Relaxed structures from a DFT study of interstitial Cl in ZrO2 (P42/nmc)

They can include metastable forms and reference structures, such as a clean host or a free molecule. Learned potentials proposed many of the starting structures, and made any amorphous part.

A periodic cell (1 Cl, 40 O and 20 Zr atoms, net moment 1 μB), relaxed in HSE06:
61
Lattice="3.6008 7.2017 -5.2272 3.6008 7.2017 5.2272 7.2017 -3.6008 -5.2272" pbc="T T T"
O 9.879 2.887 -8.235
O 8.094 4.639 -7.639
Zr 9.889 4.414 -6.606
Zr 6.345 4.402 -6.543
O 6.541 6.285 -5.752
O 10.143 2.638 -5.664
O 13.45 9.907 -5.567
O 9.908 6.181 -5.478
O 6.308 2.676 -5.377
O 8.241 4.282 -5.092
O 4.469 4.492 -5.132
O 8.197 0.884 -4.93
O 11.52 8.132 -4.875
O 8.524 8.076 -4.764
Zr 8.283 6.057 -4.139
Zr 4.317 6.199 -4.085
Zr 11.672 9.975 -4.03
Zr 4.445 2.745 -3.859
Zr 11.67 6.362 -3.881
Zr 8.166 9.857 -3.852
Zr 8.085 -0.906 -3.836
Zr 8.034 2.618 -3.81
O 6.261 5.334 -3.444
Cl 6.398 7.434 -3.375
O 9.934 2.539 -3.024
O 6.28 -0.725 -2.861
O 6.303 10.126 -2.858
O 2.639 2.636 -2.815
O 6.239 2.715 -2.819
O 9.822 6.402 -2.809
O 10.027 9.969 -2.836
O 8.195 4.41 -2.4
O 4.336 4.471 -2.416
O 8.231 11.758 -2.431
O 8.076 0.994 -2.288
O 11.77 8.096 -2.31
O 4.478 0.98 -2.216
O 4.453 8.436 -2.214
O 8.162 8.626 -2.018
Zr 2.595 0.864 -1.453
Zr 6.395 11.759 -1.472
Zr 6.257 4.465 -1.384
Zr 9.975 8.168 -1.322
Zr 6.282 0.897 -1.203
Zr 2.706 4.333 -1.189
Zr 9.863 4.645 -1.237
Zr 6.27 8.336 -1.077
O 6.167 6.331 -0.634
O 6.38 2.773 -0.258
O 2.759 2.537 -0.188
O 9.846 6.431 -0.207
O 6.2 10.116 -0.136
O 4.543 4.407 0.207
O 8.081 4.609 0.206
O 0.724 0.907 0.259
O 4.596 8.153 0.346
O 7.858 8.16 0.434
Zr 4.484 6.25 1.157
Zr 8.136 6.349 1.357
O 6.266 6.495 2.125
O 4.367 8.143 2.889

A periodic cell (1 Cl, 40 O and 20 Zr atoms, charge -1), relaxed in HSE06:
61
Lattice="3.6008 7.2017 -5.2272 3.6008 7.2017 5.2272 7.2017 -3.6008 -5.2272" pbc="T T T"
O 9.944 3.026 -8.333
O 8.067 4.688 -7.596
Zr 9.911 4.446 -6.632
Zr 6.342 4.39 -6.528
O 10.244 2.639 -5.791
O 6.337 6.268 -5.702
O 13.461 9.925 -5.634
O 9.922 6.156 -5.401
O 6.301 2.677 -5.339
O 8.294 4.251 -5.104
O 8.22 0.932 -4.949
O 11.501 8.14 -4.846
O 8.552 8.052 -4.693
Zr 8.208 6.006 -4.072
Zr 4.465 6.153 -4.117
Zr 11.725 9.998 -4.058
Zr 4.445 2.836 -3.937
Zr 11.654 6.342 -3.882
Zr 8.113 -0.883 -3.822
Zr 7.937 2.639 -3.769
Zr 8.195 9.844 -3.85
O 6.317 5.062 -3.519
Cl 6.403 7.531 -3.367
O 9.925 2.474 -3.143
O 6.341 10.238 -2.932
O 6.308 -0.762 -2.821
O 6.121 2.531 -2.757
O 2.691 2.603 -2.823
O 10.078 9.949 -2.822
O 9.744 6.427 -2.741
O 4.282 4.543 -2.51
O 8.282 11.763 -2.494
O 8.221 4.32 -2.359
O 8.065 1.001 -2.283
O 11.797 8.07 -2.324
O 4.442 0.711 -2.076
O 4.506 8.581 -2.133
O 8.172 8.71 -1.945
Zr 2.537 0.856 -1.459
Zr 6.228 4.462 -1.489
Zr 6.41 11.79 -1.539
Zr 10.004 8.174 -1.34
Zr 6.278 0.879 -1.156
Zr 2.708 4.311 -1.191
Zr 9.855 4.71 -1.149
Zr 6.278 8.325 -1.046
O 6.161 6.302 -0.676
O 6.405 2.791 -0.268
O 2.755 2.523 -0.208
O 6.153 10.137 -0.154
O 9.851 6.505 -0.141
O 8.028 11.674 -0.004
O 4.533 4.358 0.131
O 8.117 4.651 0.247
O 0.721 0.932 0.279
O 4.636 8.132 0.379
O 7.814 8.191 0.511
Zr 4.48 6.193 1.087
Zr 8.133 6.397 1.447
O 6.213 6.522 2.114
O 4.31 8.241 2.901

A periodic cell (1 Cl, 40 O and 20 Zr atoms, charge +5), relaxed in HSE06:
61
Lattice="3.6008 7.2017 -5.2272 3.6008 7.2017 5.2272 7.2017 -3.6008 -5.2272" pbc="T T T"
O 9.939 2.444 -8.164
O 8.099 4.449 -7.672
Zr 6.237 4.471 -6.604
Zr 9.682 4.606 -6.418
O 6.274 2.72 -5.488
O 10.15 2.857 -5.49
O 10.098 6.401 -5.463
O 6.234 6.198 -5.382
O 8.244 1.206 -5.219
O 12.065 8.362 -5.157
O 8.023 8.074 -5.103
O 8.14 4.577 -5.037
Zr 8.073 -0.41 -4.09
Zr 11.762 6.632 -4.004
Zr 8.085 9.831 -3.971
Zr 4.477 2.546 -3.923
Zr 8.103 2.834 -3.882
Zr 4.597 5.766 -3.921
Zr 8.029 6.353 -3.903
Zr 11.669 9.962 -3.893
Cl 4.381 8.098 -3.356
O 6.251 -0.8 -2.851
O 6.298 2.622 -2.883
O 2.708 2.803 -2.873
O 9.854 6.286 -2.893
O 9.876 9.928 -2.885
O 6.269 9.984 -2.903
O 9.858 2.693 -2.817
O 6.295 6.308 -2.752
O 8.079 0.946 -2.533
O 4.601 4.354 -2.458
O 8.003 4.515 -2.464
O 8.126 8.129 -2.473
O 11.628 8.122 -2.534
O 8.103 11.671 -2.514
O 4.448 0.909 -2.447
O 4.506 8.177 -1.718
Zr 9.785 4.726 -1.482
Zr 6.298 11.49 -1.469
Zr 6.269 0.923 -1.437
Zr 2.708 4.518 -1.424
Zr 9.931 8.203 -1.382
Zr 2.747 0.808 -1.313
Zr 6.302 4.439 -1.268
Zr 6.546 7.962 -1.233
O 2.382 2.575 -0.288
O 10.093 6.424 -0.287
O 6.133 9.729 -0.265
O 6.989 13.864 -0.29
O 0.672 0.607 -0.23
O 6.326 2.663 -0.213
O 6.197 6.223 -0.15
O 7.952 11.461 0.049
O 4.353 4.338 0.094
O 8.229 4.51 0.136
O 8.115 7.999 0.166
Zr 4.433 6.04 1.29
O 4.551 8.133 1.264
Zr 8.066 6.248 1.361
O 6.303 6.252 2.443
O 4.508 8.12 2.7

A periodic cell (1 Cl, 40 O and 20 Zr atoms, charge +4, net moment 1 μB), relaxed in HSE06:
61
Lattice="3.6008 7.2017 -5.2272 3.6008 7.2017 5.2272 7.2017 -3.6008 -5.2272" pbc="T T T"
O 9.931 2.757 -8.135
O 8.008 4.474 -7.71
Zr 6.188 4.426 -6.668
Zr 9.557 4.566 -6.433
O 6.311 2.697 -5.573
O 10.01 2.805 -5.455
O 6.167 6.207 -5.539
O 13.592 9.869 -5.538
O 9.954 6.322 -5.433
O 8.205 1.078 -5.241
O 11.736 8.195 -5.233
O 8.02 8.038 -5.069
O 8.056 4.545 -5.039
Zr 8.083 -0.633 -4.216
Zr 4.532 6.018 -4.227
Zr 11.685 9.974 -4.054
Zr 11.741 6.59 -3.976
Zr 8.112 9.829 -4.049
Zr 4.478 2.645 -3.937
Zr 8.133 2.753 -3.937
Zr 8.176 6.315 -3.867
O 9.903 9.91 -2.99
O 6.222 -0.866 -2.855
O 9.896 2.616 -2.863
O 6.304 2.691 -2.936
O 2.714 2.807 -2.869
O 9.957 6.331 -2.85
O 6.272 9.824 -2.907
O 6.386 6.285 -2.849
Cl 4.483 8.09 -2.833
O 8.074 0.865 -2.611
O 4.546 4.536 -2.612
O 11.762 8.209 -2.594
O 8.042 11.598 -2.596
O 8.211 8.13 -2.484
O 4.458 0.93 -2.434
O 8.141 4.472 -2.431
Zr 6.327 0.882 -1.441
Zr 2.782 4.538 -1.428
Zr 6.282 4.524 -1.434
Zr 10.02 8.167 -1.433
Zr 6.228 11.652 -1.427
Zr 2.781 0.853 -1.266
Zr 9.829 4.533 -1.274
Zr 6.649 8.041 -1.222
O 4.501 8.092 -1.212
O 2.62 2.722 -0.313
O 6.302 2.703 -0.334
O 10.05 6.388 -0.314
O 6.259 6.28 -0.205
O 6.191 9.796 -0.233
O 4.465 4.409 -0.004
O 8.011 11.51 -0.021
O 8.193 4.563 0.158
O 8.152 8.057 0.181
O 0.9 0.893 0.274
Zr 4.464 6.015 1.252
Zr 8.031 6.288 1.359
O 4.512 8.103 1.491
O 6.251 6.262 2.378
O 4.509 8.106 2.913

A periodic cell (1 Cl, 40 O and 20 Zr atoms, charge +5), relaxed in DD-RSH-CAM:
61
Lattice="3.6008 7.2017 -5.2272 3.6008 7.2017 5.2272 7.2017 -3.6008 -5.2272" pbc="T T T"
O 9.818 2.796 -8.155
O 7.978 4.517 -7.756
Zr 9.876 4.414 -6.704
Zr 6.309 4.375 -6.494
O 6.681 6.206 -5.738
O 9.782 6.295 -5.561
O 10.039 2.646 -5.533
O 13.626 9.92 -5.534
O 6.3 2.611 -5.386
O 8.218 4.2 -5.212
O 8.072 0.808 -5.063
O 4.59 4.491 -5.059
O 11.636 8.168 -5.025
O 7.777 8.041 -4.427
Zr 8.349 5.861 -4.228
Zr 4.266 6.226 -4.049
Zr 8.101 -0.919 -3.916
Zr 8.044 2.542 -3.937
Zr 4.545 2.705 -3.869
Zr 11.542 9.886 -3.887
Zr 11.712 6.493 -3.814
O 6.432 6.462 -3.277
Cl 6.74 7.914 -3.344
O 6.326 -1.006 -2.917
O 9.803 2.694 -2.851
O 9.818 6.477 -2.886
O 6.349 10.2 -2.944
O 2.711 2.702 -2.846
O 6.34 2.693 -2.792
O 9.782 9.767 -2.767
O 8.048 4.555 -2.571
O 4.575 4.628 -2.467
O 8.089 0.871 -2.446
O 11.752 8.126 -2.373
O 8.187 11.855 -2.444
O 4.553 0.972 -2.192
O 4.649 8.061 -2.2
O 7.624 8.096 -2.175
Zr 2.646 0.877 -1.435
Zr 6.385 0.876 -1.402
Zr 9.759 4.496 -1.381
Zr 6.323 11.714 -1.365
Zr 6.306 4.364 -1.268
Zr 2.811 4.477 -1.326
Zr 10.039 8.036 -1.229
Zr 6.061 8.15 -0.652
O 6.479 6.238 -0.436
O 2.929 2.747 -0.284
O 9.881 6.223 -0.255
O 6.104 2.611 -0.178
O 6.265 10.06 -0.121
O 8.043 4.354 0.113
O 4.647 4.674 0.158
O 8.047 8.126 0.338
O 1.206 0.842 0.362
O 4.38 8.214 0.426
Zr 8.065 6.206 1.234
Zr 4.532 3.098 1.269
Zr 4.355 6.377 1.386
O 6.261 6.661 2.1
O 4.375 8.161 2.958

A periodic cell (1 Cl, 40 O and 20 Zr atoms, charge +4, net moment 1 μB), relaxed in DD-RSH-CAM:
61
Lattice="3.6008 7.2017 -5.2272 3.6008 7.2017 5.2272 7.2017 -3.6008 -5.2272" pbc="T T T"
O 9.675 2.701 -8.137
O 7.887 4.483 -7.768
Zr 9.627 4.444 -6.703
Zr 6.205 4.544 -6.542
O 6.581 6.308 -5.679
O 10.105 2.756 -5.567
O 9.928 6.194 -5.572
O 6.278 2.71 -5.467
O 13.528 9.92 -5.535
O 8.159 4.378 -5.155
O 8.123 1.008 -5.073
O 4.567 4.536 -5.072
O 8.323 8.127 -4.994
O 11.573 8.149 -4.991
O 4.625 8.063 -4.483
Zr 8.392 6.161 -4.218
Zr 8.057 -0.737 -3.998
Zr 4.151 6.181 -3.965
Zr 11.522 9.942 -3.994
Zr 8.085 10.018 -4.043
Zr 8.044 2.731 -3.9
Zr 4.57 2.768 -3.927
Zr 11.797 6.445 -3.796
O 6.299 6.231 -3.24
Cl 6.446 7.783 -3.211
O 6.363 -1.175 -2.927
O 9.856 2.74 -2.903
O 9.924 6.374 -2.895
O 9.772 9.693 -2.869
O 2.813 2.704 -2.812
O 6.31 2.768 -2.827
O 6.265 9.945 -2.83
O 8.084 4.596 -2.526
O 8.081 11.739 -2.473
O 4.618 0.819 -2.419
O 8.058 0.899 -2.448
O 4.512 4.609 -2.449
O 7.806 7.856 -2.395
O 11.763 8.045 -2.345
O 4.431 7.516 -1.909
Zr 2.806 0.891 -1.401
Zr 9.812 4.569 -1.373
Zr 6.276 11.756 -1.42
Zr 6.302 0.929 -1.256
Zr 2.779 4.504 -1.292
Zr 6.332 4.511 -1.337
Zr 10.068 8.149 -1.291
Zr 6.217 8.248 -0.789
O 6.283 2.792 -0.262
O 6.365 6.281 -0.313
O 9.969 6.351 -0.266
O 2.732 2.705 -0.223
O 6.276 10.126 -0.125
O 8.128 4.51 0.122
O 4.524 4.529 0.17
O 8.027 8.164 0.253
O 4.745 8.185 0.578
Zr 4.454 6.289 1.304
Zr 8.074 6.286 1.277
O 6.27 6.417 2.257
O 4.494 8.172 3.161

A periodic cell (1 Cl, 40 O and 20 Zr atoms, charge +3), relaxed in DD-RSH-CAM:
61
Lattice="3.6008 7.2017 -5.2272 3.6008 7.2017 5.2272 7.2017 -3.6008 -5.2272" pbc="T T T"
O 9.912 2.512 -8.088
O 8.167 4.48 -7.702
Zr 6.337 4.486 -6.622
Zr 9.83 4.538 -6.519
O 6.354 2.698 -5.589
O 10.106 2.793 -5.478
O 6.183 6.228 -5.461
O 13.582 9.902 -5.457
O 10.063 6.293 -5.449
O 8.246 1.118 -5.054
O 8.126 4.57 -5.073
O 8.08 8.029 -5.089
O 11.72 8.216 -5.021
Cl 4.475 8.103 -4.131
Zr 8.071 9.834 -3.989
Zr 4.494 2.522 -3.882
Zr 8.09 2.876 -3.936
Zr 4.489 5.75 -3.856
Zr 8.04 6.3 -3.909
Zr 11.697 6.558 -3.881
Zr 11.743 9.965 -3.949
Zr 8.137 -0.363 -3.815
O 6.307 2.659 -2.973
O 9.907 9.932 -2.974
O 6.341 -0.798 -2.834
O 2.718 2.674 -2.834
O 9.869 2.76 -2.85
O 6.267 6.223 -2.846
O 9.83 6.286 -2.847
O 6.311 10.046 -2.845
O 8.016 4.499 -2.456
O 8.072 8.127 -2.472
O 4.56 0.885 -2.443
O 4.523 4.364 -2.37
O 11.671 8.054 -2.373
O 8.116 11.761 -2.376
O 8.113 1.021 -2.348
O 4.501 8.095 -1.957
Zr 2.841 0.871 -1.364
Zr 9.756 4.48 -1.397
Zr 9.87 8.105 -1.363
Zr 6.324 0.891 -1.287
Zr 2.7 4.515 -1.279
Zr 6.28 4.524 -1.272
Zr 6.385 8.087 -1.309
Zr 6.317 11.672 -1.266
O 0.886 0.96 -0.501
O 6.268 2.7 -0.322
O 2.707 2.677 -0.221
O 6.176 6.316 -0.231
O 9.943 6.387 -0.211
O 6.065 9.821 -0.247
O 8.134 4.531 0.131
O 4.478 4.416 0.197
O 8.062 8.072 0.158
O 7.997 11.433 0.163
O 4.516 8.105 1.176
Zr 8.186 6.302 1.287
Zr 4.505 6.057 1.351
O 6.381 6.277 2.364
O 4.512 8.087 2.599

A periodic cell (1 Cl, 40 O and 20 Zr atoms, charge +2, net moment 1 μB), relaxed in DD-RSH-CAM:
61
Lattice="3.6008 7.2017 -5.2272 3.6008 7.2017 5.2272 7.2017 -3.6008 -5.2272" pbc="T T T"
O 9.624 2.614 -7.877
O 8.044 4.551 -7.656
Zr 6.327 4.334 -6.553
Zr 9.812 4.493 -6.487
O 6.749 6.234 -5.765
O 6.198 2.596 -5.587
O 9.914 6.269 -5.427
O 9.999 2.739 -5.346
Cl 5.348 7.214 -5.259
O 13.395 9.862 -5.347
O 8.18 8.145 -5.108
O 8.13 4.409 -4.996
O 8.188 0.994 -4.871
O 4.561 4.547 -4.945
O 11.611 8.123 -4.899
O 7.601 -2.633 -4.644
Zr 4.627 2.679 -4.076
Zr 8.034 9.839 -3.973
Zr 11.611 10.005 -3.997
Zr 8.113 -0.736 -3.874
Zr 8.108 6.246 -3.933
Zr 11.719 6.394 -3.905
Zr 8.241 2.769 -3.783
Zr 4.239 6.09 -3.488
O 2.802 2.584 -2.998
O 6.355 2.948 -3.012
O 6.27 6.058 -3.013
O 9.922 6.182 -2.857
O 6.279 9.82 -2.891
O 9.861 9.842 -2.92
O 6.388 -0.966 -2.783
O 10.003 2.784 -2.732
O 4.854 0.994 -2.561
O 8.035 7.967 -2.47
O 8.173 0.949 -2.31
O 8.147 4.517 -2.345
O 8.18 11.787 -2.336
O 4.359 4.495 -2.242
O 11.674 7.855 -2.245
O 4.45 7.791 -2.127
Zr 3.11 1.116 -1.648
Zr 6.298 4.508 -1.404
Zr 9.806 8.024 -1.43
Zr 6.42 11.796 -1.267
Zr 6.441 0.847 -1.202
Zr 9.803 4.522 -1.186
Zr 6.268 8.125 -1.226
Zr 2.575 4.548 -1.115
O 6.171 6.257 -0.352
O 2.63 2.657 -0.277
O 6.388 2.731 -0.336
O 6.302 9.987 -0.325
O 9.861 6.409 -0.213
O 7.99 8.082 0.149
O 8.113 4.575 0.221
O 4.439 4.43 0.323
O 4.6 8.154 0.472
Zr 4.583 6.265 1.262
Zr 8.213 6.347 1.305
O 6.396 6.635 2.201
O 4.56 8.169 3.185

A periodic cell (1 Cl, 40 O and 20 Zr atoms, charge +1), relaxed in DD-RSH-CAM:
61
Lattice="3.6008 7.2017 -5.2272 3.6008 7.2017 5.2272 7.2017 -3.6008 -5.2272" pbc="T T T"
O 9.629 2.601 -7.896
O 8.057 4.56 -7.641
Zr 6.338 4.317 -6.544
Zr 9.843 4.484 -6.48
O 6.778 6.214 -5.761
O 6.238 2.587 -5.557
O 9.996 2.723 -5.37
O 9.896 6.254 -5.441
O 13.407 9.856 -5.373
Cl 5.395 7.182 -5.23
O 8.185 8.139 -5.067
O 8.15 4.395 -4.978
O 4.59 4.525 -4.919
O 8.211 0.983 -4.836
O 11.587 8.098 -4.849
O 7.623 -2.626 -4.697
Zr 4.651 2.666 -4.053
Zr 8.086 6.268 -3.96
Zr 8.04 9.829 -3.963
Zr 11.622 9.978 -4.015
Zr 8.116 -0.754 -3.873
Zr 8.245 2.762 -3.773
Zr 11.672 6.297 -3.822
Zr 4.25 6.064 -3.489
O 2.832 2.681 -2.993
O 6.367 2.915 -2.973
O 6.3 6.006 -2.995
O 9.821 6.315 -2.877
O 9.865 9.845 -2.904
O 6.27 9.869 -2.877
O 6.381 -0.956 -2.794
O 10.034 2.768 -2.756
O 4.797 0.988 -2.534
O 7.981 8.027 -2.453
O 8.163 0.958 -2.267
O 8.2 4.481 -2.335
O 8.188 11.775 -2.3
O 4.395 4.515 -2.197
O 4.468 7.811 -2.2
O 11.656 7.86 -2.198
Zr 2.972 1.118 -1.713
Zr 6.368 4.515 -1.388
Zr 9.772 8.022 -1.434
Zr 9.94 4.533 -1.263
Zr 6.408 11.771 -1.255
Zr 6.406 0.851 -1.18
Zr 6.252 8.144 -1.223
Zr 2.577 4.517 -1.127
O 6.176 6.269 -0.362
O 2.611 2.644 -0.274
O 6.367 2.728 -0.312
O 6.313 9.974 -0.307
O 9.858 6.402 -0.226
O 8.09 4.563 0.224
O 8.002 8.079 0.163
O 4.557 8.143 0.346
O 4.427 4.434 0.361
Zr 4.565 6.274 1.247
Zr 8.217 6.321 1.298
O 6.367 6.626 2.177
O 4.521 8.378 2.989

A periodic cell (1 Cl, 40 O and 20 Zr atoms, net moment 1 μB), relaxed in DD-RSH-CAM:
61
Lattice="3.6008 7.2017 -5.2272 3.6008 7.2017 5.2272 7.2017 -3.6008 -5.2272" pbc="T T T"
O 9.88 2.892 -8.238
O 8.096 4.645 -7.631
Zr 6.348 4.404 -6.555
Zr 9.889 4.411 -6.605
O 6.521 6.279 -5.759
O 10.152 2.635 -5.67
O 13.463 9.904 -5.574
O 9.896 6.18 -5.487
O 6.321 2.682 -5.394
O 8.254 4.287 -5.078
O 4.463 4.48 -5.125
O 8.204 0.884 -4.911
O 11.514 8.127 -4.861
O 8.514 8.078 -4.772
Zr 8.288 6.066 -4.136
Zr 4.301 6.195 -4.102
Zr 11.673 9.975 -4.038
Zr 4.436 2.748 -3.856
Zr 11.677 6.356 -3.876
Zr 8.084 -0.908 -3.828
Zr 8.037 2.617 -3.806
Zr 8.164 9.853 -3.846
O 6.261 5.309 -3.457
Cl 6.378 7.444 -3.378
O 9.942 2.535 -3.033
O 6.276 -0.717 -2.876
O 10.03 9.97 -2.853
O 6.309 10.149 -2.875
O 2.641 2.632 -2.821
O 6.235 2.724 -2.836
O 9.827 6.398 -2.823
O 8.195 4.401 -2.382
O 4.335 4.463 -2.404
O 8.237 11.757 -2.427
O 8.076 1.009 -2.275
O 11.768 8.09 -2.292
O 4.481 0.978 -2.217
O 4.451 8.473 -2.182
O 8.164 8.617 -2.023
Zr 2.606 0.861 -1.458
Zr 6.397 11.754 -1.477
Zr 6.259 4.459 -1.387
Zr 9.976 8.175 -1.318
Zr 6.284 0.895 -1.201
Zr 2.707 4.33 -1.188
Zr 9.866 4.652 -1.232
Zr 6.268 8.331 -1.061
O 6.172 6.326 -0.63
O 6.399 2.769 -0.275
O 2.751 2.534 -0.196
O 9.829 6.444 -0.224
O 6.188 10.113 -0.148
O 4.544 4.397 0.217
O 8.093 4.607 0.221
O 0.692 0.915 0.282
O 4.598 8.147 0.361
O 7.858 8.166 0.435
Zr 4.49 6.24 1.153
Zr 8.138 6.353 1.35
O 6.271 6.493 2.119
O 4.375 8.149 2.905

A periodic cell (1 Cl, 40 O and 20 Zr atoms, charge -1), relaxed in DD-RSH-CAM:
61
Lattice="3.6008 7.2017 -5.2272 3.6008 7.2017 5.2272 7.2017 -3.6008 -5.2272" pbc="T T T"
O 9.94 3.005 -8.321
O 8.075 4.698 -7.579
Zr 9.911 4.444 -6.622
Zr 6.341 4.397 -6.543
O 10.234 2.635 -5.782
O 6.309 6.267 -5.714
O 13.468 9.922 -5.631
O 6.308 2.686 -5.357
O 9.919 6.157 -5.41
O 8.291 4.265 -5.08
O 8.222 0.925 -4.933
O 11.504 8.135 -4.835
O 8.552 8.062 -4.705
Zr 8.208 6.019 -4.068
Zr 4.457 6.159 -4.113
Zr 11.729 9.999 -4.066
Zr 4.438 2.831 -3.943
Zr 11.654 6.335 -3.878
Zr 8.113 -0.89 -3.816
Zr 7.953 2.633 -3.772
Zr 8.193 9.842 -3.842
O 6.312 5.106 -3.498
Cl 6.4 7.565 -3.389
O 9.936 2.475 -3.138
O 6.34 10.252 -2.946
O 6.314 -0.76 -2.833
O 6.125 2.539 -2.784
O 2.691 2.593 -2.84
O 9.741 6.424 -2.756
O 10.084 9.954 -2.842
O 4.279 4.52 -2.501
O 8.281 11.753 -2.487
O 8.07 1.012 -2.27
O 8.218 4.31 -2.347
O 11.788 8.045 -2.305
O 4.447 0.712 -2.085
O 4.502 8.577 -2.117
O 8.174 8.705 -1.948
Zr 2.547 0.853 -1.47
Zr 6.223 4.46 -1.507
Zr 6.411 11.789 -1.535
Zr 9.998 8.183 -1.334
Zr 6.285 0.884 -1.157
Zr 2.707 4.312 -1.196
Zr 9.85 4.71 -1.146
Zr 6.274 8.316 -1.038
O 6.159 6.295 -0.681
O 6.429 2.792 -0.288
O 2.744 2.522 -0.227
O 9.842 6.512 -0.157
O 6.154 10.132 -0.168
O 8.033 11.674 0.014
O 4.527 4.35 0.141
O 0.692 0.938 0.295
O 8.143 4.652 0.269
O 4.635 8.124 0.388
O 7.815 8.186 0.505
Zr 4.482 6.183 1.084
Zr 8.14 6.402 1.45
O 6.215 6.507 2.106
O 4.315 8.248 2.916

A periodic cell (1 Cl, 40 O and 20 Zr atoms, charge +5), relaxed in DD-RSH-CAM:
61
Lattice="3.6008 7.2017 -5.2272 3.6008 7.2017 5.2272 7.2017 -3.6008 -5.2272" pbc="T T T"
O 9.936 2.421 -8.181
O 8.101 4.444 -7.655
Zr 6.232 4.468 -6.61
Zr 9.679 4.609 -6.4
O 6.272 2.72 -5.508
O 10.163 2.862 -5.506
O 10.099 6.407 -5.472
O 6.233 6.187 -5.389
O 8.254 1.214 -5.212
O 12.064 8.351 -5.151
O 8.007 8.071 -5.079
O 8.155 4.575 -5.014
Zr 8.081 -0.403 -4.104
Zr 11.761 6.626 -4.003
Zr 8.086 9.836 -3.975
Zr 4.474 2.548 -3.92
Zr 8.108 2.833 -3.871
Zr 4.593 5.769 -3.93
Zr 8.028 6.35 -3.896
Zr 11.675 9.959 -3.9
Cl 4.373 8.097 -3.328
O 6.244 -0.782 -2.868
O 6.295 2.615 -2.9
O 2.709 2.828 -2.895
O 9.851 6.278 -2.899
O 9.878 9.927 -2.901
O 6.273 10.002 -2.925
O 9.861 2.688 -2.829
O 6.297 6.308 -2.761
O 8.077 0.939 -2.534
O 4.607 4.367 -2.459
O 8.128 8.131 -2.457
O 11.625 8.118 -2.532
O 8.101 11.673 -2.504
O 4.437 0.92 -2.429
O 8.011 4.506 -2.438
O 4.504 8.184 -1.715
Zr 9.8 4.733 -1.471
Zr 6.291 11.477 -1.472
Zr 6.27 0.922 -1.448
Zr 2.711 4.515 -1.427
Zr 9.936 8.207 -1.385
Zr 2.74 0.801 -1.295
Zr 6.3 4.438 -1.269
Zr 6.545 7.952 -1.227
O 2.373 2.578 -0.308
O 10.105 6.435 -0.301
O 6.127 9.724 -0.283
O 6.999 13.871 -0.293
O 0.67 0.605 -0.227
O 6.325 2.662 -0.232
O 6.196 6.219 -0.155
O 4.351 4.34 0.103
O 7.948 11.459 0.057
O 8.237 4.512 0.158
O 8.1 7.998 0.181
Zr 4.426 6.038 1.291
O 4.556 8.13 1.28
Zr 8.062 6.246 1.366
O 6.301 6.246 2.439
O 4.513 8.123 2.701

A periodic cell (1 Cl, 40 O and 20 Zr atoms, charge +4, net moment 1 μB), relaxed in DD-RSH-CAM:
61
Lattice="3.6008 7.2017 -5.2272 3.6008 7.2017 5.2272 7.2017 -3.6008 -5.2272" pbc="T T T"
O 9.89 2.442 -8.371
O 8.116 4.4 -7.705
Zr 9.531 4.708 -6.331
O 6.574 2.701 -5.686
O 6.144 6.235 -5.714
O 13.721 9.834 -5.685
O 9.9 2.818 -5.619
O 9.948 6.427 -5.317
O 8.221 0.952 -5.165
O 11.722 8.249 -5.21
O 8.065 4.637 -4.972
O 7.994 8.071 -5.025
Zr 4.667 6.001 -4.319
Zr 8.103 -0.725 -4.092
Zr 11.511 10.002 -4.084
Zr 8.086 2.745 -4.025
Zr 11.724 6.645 -3.951
Zr 7.984 9.863 -4.012
Zr 4.389 2.67 -3.845
Zr 8.243 6.36 -3.792
O 6.29 2.628 -3.005
O 9.865 2.618 -3.008
O 6.367 6.29 -3
O 9.815 10.002 -3.048
O 6.218 -0.817 -2.768
O 6.265 9.75 -2.829
O 2.653 2.787 -2.744
O 10.015 6.263 -2.738
Cl 4.255 7.92 -2.718
O 8.094 0.85 -2.563
O 4.547 4.505 -2.596
O 11.698 8.217 -2.571
O 8 11.65 -2.582
O 4.426 0.937 -2.419
O 8.128 4.491 -2.408
O 8.254 8.109 -2.433
Zr 6.339 0.959 -1.458
Zr 6.291 4.584 -1.473
Zr 9.812 11.619 -1.536
Zr 2.745 4.537 -1.361
Zr 6.238 11.69 -1.442
Zr 9.86 4.522 -1.267
Zr 10.024 8.108 -1.325
Zr 2.779 0.931 -1.238
Zr 6.636 8.156 -1.225
O 4.48 8.124 -1.12
O 6.314 2.766 -0.398
O 6.316 6.326 -0.341
O 2.65 2.716 -0.21
O 9.986 6.365 -0.189
O 6.196 9.869 -0.136
O 4.428 4.452 0.016
O 8.164 11.439 -0.014
O 8.232 4.541 0.161
O 8.159 8.142 0.183
O 0.868 0.883 0.254
Zr 4.474 6.05 1.255
Zr 8.116 6.296 1.301
O 4.57 8.132 1.466
O 6.316 6.096 2.203
O 4.541 7.945 2.875

A periodic cell (40 O and 20 Zr atoms), relaxed in DD-RSH-CAM:
60
Lattice="3.6008 7.2017 -5.2272 3.6008 7.2017 5.2272 7.2017 -3.6008 -5.2272" pbc="T T T"
O 9.886 2.722 -8.139
O 8.079 4.495 -7.54
Zr 9.892 4.498 -6.554
Zr 6.287 4.501 -6.52
O 6.295 2.687 -5.527
O 9.922 2.705 -5.526
O 6.323 6.309 -5.522
O 9.906 6.287 -5.522
O 13.49 9.895 -5.526
O 8.131 0.902 -4.926
O 4.524 4.509 -4.925
O 8.097 4.491 -4.925
O 8.13 8.103 -4.924
O 11.697 8.095 -4.927
Zr 8.091 -0.901 -3.926
Zr 4.496 2.702 -3.932
Zr 8.093 2.697 -3.915
Zr 4.492 6.306 -3.906
Zr 8.093 6.293 -3.924
Zr 11.695 6.299 -3.909
Zr 8.088 9.897 -3.91
Zr 11.691 9.905 -3.93
O 6.3 -0.942 -2.909
O 2.703 2.671 -2.91
O 6.291 2.719 -2.915
O 9.897 2.667 -2.912
O 6.3 6.271 -2.91
O 9.893 6.319 -2.907
O 6.286 9.905 -2.912
O 9.896 9.864 -2.913
O 4.508 0.874 -2.312
O 8.081 0.889 -2.316
O 4.483 4.509 -2.313
O 8.109 4.495 -2.313
O 4.507 8.081 -2.32
O 8.083 8.104 -2.313
O 11.712 8.08 -2.312
O 8.102 11.68 -2.312
Zr 2.695 0.896 -1.327
Zr 6.294 0.893 -1.282
Zr 2.697 4.494 -1.285
Zr 6.297 4.502 -1.321
Zr 9.896 4.507 -1.287
Zr 6.292 8.106 -1.284
Zr 9.896 8.102 -1.33
Zr 6.286 11.705 -1.32
O 2.705 2.684 -0.297
O 6.323 2.707 -0.302
O 6.299 6.291 -0.294
O 9.919 6.312 -0.295
O 6.319 9.915 -0.296
O 0.888 0.895 0.29
O 4.492 4.493 0.302
O 8.117 4.507 0.302
O 4.522 8.106 0.296
O 8.089 8.096 0.301
Zr 4.488 6.302 1.295
Zr 8.09 6.304 1.318
O 6.285 6.309 2.32
O 4.482 8.101 2.909
